Tetragonal Nb2TiN3 from first principles

Nb2TiN3 was modelled from Hf2TiN3 (I4/mmm; itself made from HfN by substitution) by replacing Hf by Nb.

Method
Structure relaxed by PBEsol in the program VASP. Relaxed separately: the machine-learned potential SevenNet-0.

Computing times, on virtual CPUs of a shared server
Method | k-points | One run
PBEsol (VASP) | 13×13×13 | 2.9 min on 1 CPU
revTPSS (VASP) | 13×13×13 | 3.7 min on 2 CPUs
SevenNet-0 | n/a | under 1 s on 1 CPU
One run is the wall time to compute the 6-atom cell from scratch, at fixed geometry with those k-points, plus any analysis of its bands, orbitals and charges, which differs between methods.

A machine-learned potential finds that this structure, once disturbed, distorts and gains at least 16 meV per atom. The plasma energy is the unscreened one, from the bands' slopes on the Fermi surface, which was sampled on a fine grid of its own, and not on the k-mesh. It is not the plasmon's energy, which is shifted by transitions between bands. Among metals that have been measured, Drude fits to optical data mostly come within 10% of such values for simple and noble metals. They are up to about 40% lower for transition metals and their compounds, and lower still for strongly correlated ones. The mean over directions is a root mean square. The product ρλ of resistivity and mean free path follows from the Fermi surface alone, which was sampled on a fine grid of its own, and not on the k-mesh. It assumes one mean free path λ for all electrons, and gives neither ρ nor λ by itself. The smaller it is, the less resistivity a thin film's or wire's surfaces add. As a guide to real films it is rough: among metals that have been measured, fits to resistivity against thickness match it for some, and are larger for most, at times tenfold. The mean over directions is a harmonic one.

Structure
Tetragonal, I4/mmm (No. 139), with a = 3.064 Å, c = 12.945 Å
N 4e (0, 0, 0.3383), 2a (0, 0, 0)
Ti 2b (0, 0, 1/2)
Nb 4e (0, 0, 0.1676)

Properties
Formation energy (eV/atom): PBEsol gives −1.462, SevenNet-0 gives −1.222
Volume per atom (Å³): PBEsol gives 10.13, SevenNet-0 gives 10.78
Drude plasma energy (mean over directions), in eV: PBEsol gives 8.96
Resistivity times mean free path, ρλ (mean over directions), in 10⁻¹⁶ Ω m²: PBEsol gives 5.17

It has no band gap in PBEsol, and the states at the Fermi level are mainly Nb d and Ti d.

Stability
At 0 K, PBEsol finds no imaginary vibration at the zone centre, though SevenNet-0 finds it unstable, with imaginary vibration at the zone centre (down to 64i cm⁻¹).